Relaxed structures: HfSn2Se6

In HfSn2Se6, every Hf atom was replaced by Ti, Ge or Zr. Each began in the structure of HfSn2Se6, and the atoms and the lattice relaxed within its symmetry.

HfSn2Se6 (C2/m), relaxed in vdW-DF2 (VASP):
{"group": "C2/m", "cell": {"a": 14.275, "b": 3.98, "c": 9.607, "beta": 103.74}, "sites": [["Hf", "2b", 0, 0.5, 0], ["Se", "4i", 0.0216, 0.5, 0.2961], ["Se", "4i", 0.1359, 0, 0.0227], ["Se", "4i", 0.1903, 0, 0.6398], ["Sn", "4i", 0.1661, 0, 0.3327]]}

HfSn2Se6 (C2/m), relaxed in rev-vdW-DF2 (CP2K):
{"group": "C2/m", "cell": {"a": 13.841, "b": 3.856, "c": 9.23, "beta": 103.51}, "sites": [["Hf", "2b", 0, 0.5, 0], ["Se", "4i", 0.0192, 0.5, 0.3001], ["Se", "4i", 0.1387, 0, 0.019], ["Se", "4i", 0.1892, 0, 0.6428], ["Sn", "4i", 0.1654, 0, 0.3315]]}

GeSn2Se6 (C2/m), relaxed in rVV10 (our DFT code):
{"group": "C2/m", "cell": {"a": 13.675, "b": 3.875, "c": 8.983, "beta": 102.39}, "sites": [["Ge", "2b", 0, 0.5, 0], ["Se", "4i", 0.0189, 0.5, 0.3017], ["Se", "4i", 0.1386, 0, 0.0157], ["Se", "4i", 0.1867, 0, 0.6449], ["Sn", "4i", 0.1659, 0, 0.3293]]}

ZrSn2Se6 (C2/m), relaxed in vdW-DF2 (VASP):
{"group": "C2/m", "cell": {"a": 14.22, "b": 3.993, "c": 9.645, "beta": 103.47}, "sites": [["Se", "4i", 0.0212, 0.5, 0.298], ["Se", "4i", 0.1376, 0, 0.0242], ["Se", "4i", 0.1903, 0, 0.6397], ["Sn", "4i", 0.1656, 0, 0.334], ["Zr", "2b", 0, 0.5, 0]]}

ZrSn2Se6 (C2/m), relaxed in rev-vdW-DF2 (CP2K):
{"group": "C2/m", "cell": {"a": 13.795, "b": 3.868, "c": 9.27, "beta": 103.27}, "sites": [["Se", "4i", 0.0189, 0.5, 0.3021], ["Se", "4i", 0.1408, 0, 0.0203], ["Se", "4i", 0.1892, 0, 0.6427], ["Sn", "4i", 0.165, 0, 0.3324], ["Zr", "2b", 0, 0.5, 0]]}

TiSn2Se6 (C2/m), held on the lattice of HfSn2Se6, relaxed in r2SCAN+D3(BJ) (our DFT code):
{"group": "C2/m", "cell": {"a": 14.065, "b": 3.794, "c": 9.191, "beta": 105.8}, "sites": [["Se", "4i", 0.0247, 0.5, 0.2925], ["Se", "4i", 0.1302, 0, 0.0226], ["Se", "4i", 0.1938, 0, 0.6386], ["Sn", "4i", 0.1656, 0, 0.3296], ["Ti", "2b", 0, 0.5, 0]]}

TiSn2Se6 (C2/m), held on the lattice of HfSn2Se6, relaxed in rVV10 (our DFT code):
{"group": "C2/m", "cell": {"a": 13.777, "b": 3.879, "c": 9.265, "beta": 102.98}, "sites": [["Se", "4i", 0.0188, 0.5, 0.2891], ["Se", "4i", 0.1325, 0, 0.0172], ["Se", "4i", 0.1866, 0, 0.6409], ["Sn", "4i", 0.1669, 0, 0.3287], ["Ti", "2b", 0, 0.5, 0]]}
